Relaxed structures: Cs2PtCl6

In Cs2PtCl6, every Pt atom was replaced by Ge or Hf. Each began in the structure of Cs2PtCl6, and the atoms and the lattice relaxed within its symmetry.

Cs2GeCl6 (Fm-3m), relaxed in PBE (Quantum ESPRESSO):
{"group": "Fm-3m", "cell": {"a": 10.589}, "sites": [["Cl", "24e", 0, 0, 0.2209], ["Cs", "8c", 0.25, 0.25, 0.25], ["Ge", "4a", 0, 0, 0]]}
